Relaxed structures: ZrPtIn5

In ZrPtIn5, one Pt atom in 4 was replaced by Fe, Cu or Pd. All runs used one cell of 28 atoms, in which the atoms and the lattice relaxed.

Fe substituting for Pt in ZrPtIn5 (P4/mmm), 1 in 4, spin-polarized, relaxed in r2SCAN:
{"group": "I4/mmm", "cell": {"a": 9.185, "c": 14.642}, "sites": [["Fe", "2a", 0, 0, 0], ["In", "8f", 0.25, 0.25, 0.25], ["In", "16n", 0, 0.2438, 0.103], ["In", "16n", 0, 0.2519, 0.3957], ["Pt", "2b", 0, 0, 0.5], ["Pt", "4c", 0, 0.5, 0], ["Zr", "4d", 0, 0.5, 0.25], ["Zr", "4e", 0, 0, 0.2565]]}

Cu substituting for Pt in ZrPtIn5 (P4/mmm), 1 in 4, relaxed in r2SCAN:
{"group": "I4/mmm", "cell": {"a": 9.232, "c": 14.522}, "sites": [["Cu", "2a", 0, 0, 0], ["In", "8f", 0.25, 0.25, 0.25], ["In", "16n", 0, 0.2472, 0.103], ["In", "16n", 0, 0.2504, 0.3943], ["Pt", "2b", 0, 0, 0.5], ["Pt", "4c", 0, 0.5, 0], ["Zr", "4d", 0, 0.5, 0.25], ["Zr", "4e", 0, 0, 0.2474]]}

Pd substituting for Pt in ZrPtIn5 (P4/mmm), 1 in 4, relaxed in r2SCAN:
{"group": "I4/mmm", "cell": {"a": 9.254, "c": 14.504}, "sites": [["In", "8f", 0.25, 0.25, 0.25], ["In", "16n", 0, 0.2495, 0.1047], ["In", "16n", 0, 0.2501, 0.3946], ["Pd", "2a", 0, 0, 0], ["Pt", "2b", 0, 0, 0.5], ["Pt", "4c", 0, 0.5, 0], ["Zr", "4d", 0, 0.5, 0.25], ["Zr", "4e", 0, 0, 0.2483]]}
